Relaxed structures: Ta3Nb3Pt2

One point defect at a time was put into Ta3Nb3Pt2: Nb vacancy; Pt-on-Nb antisite. The perfect cell has 32 atoms. Its lattice was held, and the atoms relaxed.

A neutral Nb vacancy in Ta3Nb3Pt2 (R32), 32-atom cell, relaxed in r2SCAN:
{"group": "C2", "cell": {"a": 10.337, "b": 14.608, "c": 8.948, "beta": 125.17}, "sites": [["Nb", "2b", 0, 0.1244, 0.5], ["Nb", "4c", 0.0614, 0.4397, 0.3788], ["Nb", "4c", 0.0642, 0.9396, 0.3796], ["Nb", "4c", 0.1892, 0.6861, 0.1271], ["Nb", "4c", 0.192, 0.1866, 0.1274], ["Nb", "4c", 0.2498, 0.8742, 0], ["Pt", "4c", 0.0028, 0.2519, 0.2507], ["Pt", "4c", 0.0033, 0.7508, 0.2536], ["Pt", "4c", 0.244, 0.4983, 0.2418], ["Pt", "4c", 0.245, 0.9989, 0.243], ["Ta", "2a", 0, 0.3746, 0], ["Ta", "2a", 0, 0.8739, 0], ["Ta", "4c", 0.0613, 0.0647, 0.8714], ["Ta", "4c", 0.0637, 0.5639, 0.8715], ["Ta", "4c", 0.1837, 0.8115, 0.6237], ["Ta", "4c", 0.1853, 0.3113, 0.6218], ["Ta", "4c", 0.2384, 0.6241, 0.4994]]}

A neutral Nb vacancy in Ta3Nb3Pt2 (R32), 32-atom cell, relaxed in PBEsol:
{"group": "C2", "cell": {"a": 10.268, "b": 14.517, "c": 8.891, "beta": 125.22}, "sites": [["Nb", "2b", 0, 0.1246, 0.5], ["Nb", "4c", 0.0612, 0.4396, 0.3787], ["Nb", "4c", 0.0642, 0.9394, 0.3796], ["Nb", "4c", 0.1893, 0.686, 0.1272], ["Nb", "4c", 0.1922, 0.1865, 0.1275], ["Nb", "4c", 0.2498, 0.8743, 0], ["Pt", "4c", 0.0026, 0.2519, 0.25], ["Pt", "4c", 0.0027, 0.7507, 0.2528], ["Pt", "4c", 0.2443, 0.4984, 0.2428], ["Pt", "4c", 0.2456, 0.9989, 0.2438], ["Ta", "2a", 0, 0.3747, 0], ["Ta", "2a", 0, 0.874, 0], ["Ta", "4c", 0.0612, 0.0648, 0.8712], ["Ta", "4c", 0.0638, 0.564, 0.8715], ["Ta", "4c", 0.1835, 0.8115, 0.6236], ["Ta", "4c", 0.1851, 0.3113, 0.6218], ["Ta", "4c", 0.2383, 0.6242, 0.5]]}

A neutral Pt-on-Nb antisite in Ta3Nb3Pt2 (R32), 32-atom cell, relaxed in r2SCAN:
32
Lattice="0 -8.434 -2.988 -7.3041 -4.217 2.988 -7.3041 4.217 -2.988" pbc="T T T"
Nb -9.162 -6.329 -4.473
Nb -8.193 -1.545 -4.452
Nb -4.585 -4.752 -4.439
Pt -7.356 -4.252 -3.828
Ta -13.657 -6.831 -2.98
Ta -6.366 -6.816 -2.967
Ta -10.054 -3.692 -2.954
Ta -2.767 -3.701 -2.967
Ta -5.549 -2.067 -2.965
Pt -3.595 -6.383 -2.211
Pt -10.935 -6.343 -2.201
Pt -7.34 0.053 -2.188
Nb -4.594 -8.981 -1.472
Nb -8.169 -5.755 -1.477
Nb -12.78 -4.217 -1.494
Pt -5.344 -4.217 -1.494
Nb -8.169 -2.679 -1.511
Nb -4.594 0.547 -1.516
Pt -7.34 -8.487 -0.8
Pt -10.935 -2.091 -0.787
Pt -3.595 -2.051 -0.777
Ta -5.549 -6.367 -0.023
Ta -10.054 -4.742 -0.034
Ta -2.767 -4.733 -0.021
Ta -13.657 -1.603 -0.008
Ta -6.366 -1.618 -0.021
Ta -9.132 0 0
Ta -1.833 0 0
Pt -7.356 -4.182 0.84
Nb -8.193 -6.889 1.464
Nb -4.585 -3.682 1.451
Nb -9.162 -2.105 1.485

A neutral Pt-on-Nb antisite in Ta3Nb3Pt2 (R32), 32-atom cell, relaxed in PBEsol:
32
Lattice="0 -8.3816 -2.9661 -7.2587 -4.1908 2.9661 -7.2587 4.1908 -2.9661" pbc="T T T"
Nb -4.56 -4.717 -4.406
Nb -8.142 -1.532 -4.426
Pt -7.311 -4.214 -3.793
Ta -13.573 -6.784 -2.96
Ta -5.469 -2.068 -2.972
Ta -6.319 -6.77 -2.941
Ta -9.991 -3.668 -2.933
Ta -2.753 -3.673 -2.938
Pt -10.859 -6.299 -2.211
Pt -3.576 -6.332 -2.216
Pt -7.291 0.034 -2.171
Nb -4.566 -8.917 -1.461
Nb -8.118 -5.722 -1.466
Nb -12.707 -4.191 -1.483
Pt -5.423 -4.191 -1.483
Nb -8.118 -2.66 -1.5
Nb -4.566 0.536 -1.506
Nb -9.092 2.089 -1.478
Pt -7.291 -8.415 -0.795
Pt -10.859 -2.082 -0.755
Pt -3.576 -2.049 -0.75
Ta -5.469 -6.314 0.006
Ta -9.991 -4.713 -0.033
Ta -2.753 -4.708 -0.028
Ta -13.573 -1.598 -0.007
Ta -6.319 -1.612 -0.025
Ta -9.082 0 0
Ta -1.825 0 0
Pt -7.311 -4.167 0.827
Nb -4.56 -3.664 1.439
Nb -8.142 -6.85 1.46
Nb -9.092 -2.089 1.478
